Relaxed structures: Mg

The crystal structure of Mg was changed from hcp to R-3m or bcc. The composition was held, and the atoms and the lattice relaxed within each structure's symmetry.

Mg (R-3m), relaxed in PBE (VASP):
{"group": "R-3m", "cell": {"a": 3.184, "c": 23.498}, "sites": [["Mg", "3a", 0, 0, 0], ["Mg", "6c", 0, 0, 0.222]]}
